Computed properties of TaNbAu (Ima2)

This crystal was derived from Nb2Pt (I4/mcm) by replacing Pt by Au, then replacing 50% of the Nb by Ta in an ordered pattern.

Method
We optimised the atoms and lattice with plane-wave r2SCAN in VASP, keeping the symmetry. We then ran v2-sregTM (VASP) and LDA (VASP) on the result. For comparison we relaxed it with the machine-learned potential MACE-MPA-0.

Computing times, on virtual CPUs of a shared Intel Xeon server
Method | k-points | One run
r2SCAN (VASP) | 9×9×9 | not given
r2SCAN (GPAW) | 9×9×9 | 3 min on 8 CPUs
LDA (VASP) | 9×9×9 | not given
v2-sregTM (VASP) | 9×9×9 | not given
MACE-MPA-0 | n/a | under 1 s on 1 CPU
One run is the wall time to compute the 6-atom cell from scratch, at fixed geometry with those k-points, plus any analysis of its bands, orbitals and charges, which differs between methods.

v2-sregTM is a simplified and regularised form of Tao and Mo's meta-GGA. The density of states is a broadened average over interpolated bands, and can be 20% or more from the value at the Fermi level itself.

Structure
The crystal is orthorhombic, Ima2 (No. 46), with a = 5.176 Å, b = 6.508 Å, c = 6.506 Å. Its sites are Nb 4b (1/4, 0.353, 0.103); Ta 4b (1/4, 0.649, 0.398); Au 4a (0, 0, 0.249).

Stability
At 0 K, MACE-MPA-0 finds it unstable against strain. In r2SCAN it is unstable against its elements.

Properties
Formation energy (eV/atom): r2SCAN gives 0.092, MACE-MPA-0 gives 0.115
Volume per atom (Å³): r2SCAN gives 18.26, MACE-MPA-0 gives 18.35
Density of states within 0.4 eV of E_F (states/eV per atom): r2SCAN gives 0.84, v2-sregTM gives 0.91, LDA gives 0.93

It has no band gap in r2SCAN, and the states at the Fermi level are mainly Nb d and Ta d.